Relaxed structures: In7P3AsSb3

One point defect at a time was put into In7P3AsSb3: In vacancy (site 5 of 7); P-on-In antisite (site 6 of 7). The perfect cell has 42 atoms. Its lattice was held, and the atoms relaxed.

In7P3AsSb3 (Cm), relaxed in r2SCAN:
{"group": "Cm", "cell": {"a": 7.607, "b": 4.392, "c": 25.317, "beta": 95.75}, "sites": [["As", "2a", 0.1054, 0, 0.3163], ["In", "2a", 0.0775, 0.5, 0.7322], ["In", "2a", 0.1403, 0, 0.4209], ["In", "2a", 0.2089, 0.5, 0.1268], ["In", "2a", 0.288, 0, 0.864], ["In", "2a", 0.3587, 0.5, 0.5762], ["In", "2a", 0.4275, 0, 0.2825], ["In", "2a", 0.4985, 0.5, 0.9956], ["P", "2a", 0.1751, 0.5, 0.0254], ["P", "2a", 0.254, 0, 0.7619], ["P", "2a", 0.4645, 0.5, 0.8937], ["Sb", "2a", 0.0399, 0.5, 0.6196], ["Sb", "2a", 0.3216, 0.5, 0.4646], ["Sb", "2a", 0.3901, 0, 0.1703]]}

In7P3AsSb3 (Cm), relaxed in PBEsol:
{"group": "Cm", "cell": {"a": 7.567, "b": 4.369, "c": 25.186, "beta": 95.75}, "sites": [["As", "2a", 0.3947, 0.5, 0.6839], ["In", "2a", 0.0016, 0, 0.0047], ["In", "2a", 0.0726, 0.5, 0.7179], ["In", "2a", 0.1412, 0, 0.4235], ["In", "2a", 0.2119, 0.5, 0.1356], ["In", "2a", 0.2913, 0, 0.8739], ["In", "2a", 0.3597, 0.5, 0.5793], ["In", "2a", 0.4222, 0, 0.2668], ["P", "2a", 0.0356, 0, 0.1067], ["P", "2a", 0.2459, 0.5, 0.2379], ["P", "2a", 0.3251, 0, 0.9752], ["Sb", "2a", 0.11, 0.5, 0.8299], ["Sb", "2a", 0.1783, 0, 0.5351], ["Sb", "2a", 0.4599, 0, 0.3796]]}

A neutral In vacancy (site 5 of 7) in In7P3AsSb3 (Cm), 42-atom cell, relaxed in r2SCAN:
41
Lattice="6.5875 -3.8033 0 6.5875 3.8033 0 -2.1958 1.2678 25.1901" pbc="T T T"
P 4.391 -2.535 0.659
P 2.196 1.27 0.66
P 6.585 1.267 0.66
In 4.397 -2.539 3.224
In 2.194 1.265 3.225
In 6.589 1.271 3.225
Sb 2.196 -1.268 4.388
Sb 6.588 -1.269 4.388
Sb 4.393 2.536 4.388
In 6.587 -1.374 7.278
In 2.104 -1.215 7.279
In 4.483 2.589 7.278
As 4.392 0.001 8.034
As 8.783 -0.001 8.034
As 0 0 8.352
In 4.392 0 10.707
In 8.783 0 10.707
Sb 4.819 -2.782 11.552
Sb 1.768 1.019 11.551
Sb 6.589 1.763 11.551
In 4.405 -2.543 14.344
In 2.181 1.26 14.343
In 6.587 1.284 14.343
Sb 2.204 -1.272 15.531
Sb 6.587 -1.257 15.531
Sb 4.382 2.53 15.531
In 2.207 -1.274 18.378
In 6.588 -1.256 18.378
In 4.382 2.529 18.378
P 0 0 19.135
P 4.392 -0.001 19.161
P 8.784 0 19.161
In 0 0 21.72
In 4.391 0 21.737
In 8.783 0 21.737
P 4.394 -2.537 22.501
P 2.193 1.267 22.5
P 6.587 1.27 22.5
In 4.393 -2.536 25.08
In 2.193 1.267 25.078
In 6.586 1.27 25.078

A neutral In vacancy (site 5 of 7) in In7P3AsSb3 (Cm), 42-atom cell, relaxed in PBEsol:
41
Lattice="6.5529 -3.7833 0 6.5529 3.7833 0 -2.1843 1.2611 25.0598" pbc="T T T"
P 4.366 -2.521 0.666
P 2.186 1.264 0.665
P 6.551 1.258 0.665
In 4.367 -2.521 3.22
In 2.187 1.261 3.219
In 6.554 1.259 3.219
Sb 2.178 -1.257 4.405
Sb 6.554 -1.27 4.403
Sb 4.377 2.525 4.403
In 6.549 -1.372 7.285
In 2.085 -1.204 7.289
In 4.463 2.58 7.285
As 4.366 0.003 8.017
As 8.734 0 8.017
As -0.004 0.002 8.423
In 4.372 -0.001 10.689
In 8.739 -0.002 10.689
Sb 4.83 -2.789 11.432
Sb 1.72 0.988 11.428
Sb 6.557 1.8 11.428
In 4.384 -2.531 14.219
In 2.173 1.252 14.211
In 6.555 1.275 14.211
Sb 2.192 -1.266 15.422
Sb 6.556 -1.252 15.421
Sb 4.363 2.515 15.421
In 2.195 -1.267 18.268
In 6.553 -1.249 18.267
In 4.358 2.515 18.267
P -0.001 0.001 19.02
P 4.369 -0.001 19.047
P 8.738 0 19.047
In -0.001 0 21.598
In 4.369 -0.001 21.617
In 8.738 0 21.617
P 4.37 -2.523 22.386
P 2.182 1.26 22.381
P 6.553 1.264 22.381
In 4.37 -2.523 24.958
In 2.182 1.26 24.951
In 6.552 1.264 24.951

A neutral P-on-In antisite (site 6 of 7) in In7P3AsSb3 (Cm), 42-atom cell, relaxed in r2SCAN:
42
Lattice="6.5875 -3.8033 0 6.5875 3.8033 0 -2.1958 1.2678 25.1901" pbc="T T T"
P 2.208 1.276 0.677
P 6.574 1.276 0.677
P 10.978 1.253 0.677
In 10.979 1.245 3.237
In 2.215 1.279 3.237
In 6.565 1.281 3.238
Sb 2.195 -1.268 4.294
Sb 6.587 -1.267 4.294
Sb 4.39 2.537 4.47
In 2.197 -1.268 7.11
In 6.589 -1.269 7.11
P 4.39 2.536 7.158
As 8.842 -0.034 7.904
As 4.392 0.066 7.904
As 6.531 3.77 7.904
In 4.392 0.024 10.552
In 8.806 -0.013 10.552
In 6.567 3.791 10.552
Sb 4.393 -2.518 11.664
Sb 2.181 1.258 11.664
Sb 6.604 1.258 11.663
In 4.391 -2.533 14.486
In 2.194 1.267 14.486
In 6.593 1.264 14.484
Sb 2.197 -1.267 15.596
Sb 6.587 -1.269 15.596
Sb 4.395 2.534 15.586
In 6.588 -1.267 18.441
In 4.39 2.536 18.435
In 8.783 2.535 18.441
P -0.001 0 19.193
P 4.391 0.001 19.193
P 8.783 0 19.199
In -0.001 0 21.767
In 4.391 0.001 21.767
In 8.783 0 21.775
P 4.395 -2.533 22.531
P 2.195 1.264 22.531
P 6.584 1.27 22.531
In 4.396 -2.532 25.104
In 2.195 1.262 25.104
In 6.582 1.271 25.104

A neutral P-on-In antisite (site 6 of 7) in In7P3AsSb3 (Cm), 42-atom cell, relaxed in PBEsol:
42
Lattice="6.5529 -3.7833 0 6.5529 3.7833 0 -2.1843 1.2611 25.0598" pbc="T T T"
P 10.92 1.245 0.663
P 2.198 1.27 0.663
P 6.537 1.27 0.664
In 10.92 1.238 3.207
In 2.204 1.274 3.207
In 6.529 1.275 3.208
Sb 2.183 -1.26 4.268
Sb 6.552 -1.26 4.268
Sb 4.366 2.524 4.452
In 2.186 -1.262 7.069
In 6.555 -1.262 7.069
P 4.367 2.523 7.11
As 8.817 -0.046 7.848
As 4.368 0.089 7.847
As 6.476 3.739 7.847
In 4.369 0.031 10.485
In 8.768 -0.018 10.487
In 6.527 3.767 10.485
Sb 4.371 -2.498 11.607
Sb 2.165 1.247 11.607
Sb 6.575 1.248 11.605
In 4.37 -2.518 14.415
In 2.181 1.258 14.415
In 6.559 1.258 14.412
Sb 2.185 -1.262 15.533
Sb 6.554 -1.261 15.533
Sb 4.371 2.521 15.519
In 6.553 -1.26 18.371
In 4.367 2.523 18.361
In 8.736 2.521 18.371
P -0.001 0 19.102
P 4.368 0.001 19.102
P 8.737 0 19.109
In 4.368 0.001 21.671
In 8.737 0 21.681
In 6.552 3.783 21.671
P 4.372 -2.519 22.407
P 2.183 1.256 22.407
P 6.549 1.263 22.407
In 4.374 -2.518 24.968
In 2.183 1.254 24.968
In 6.545 1.266 24.968
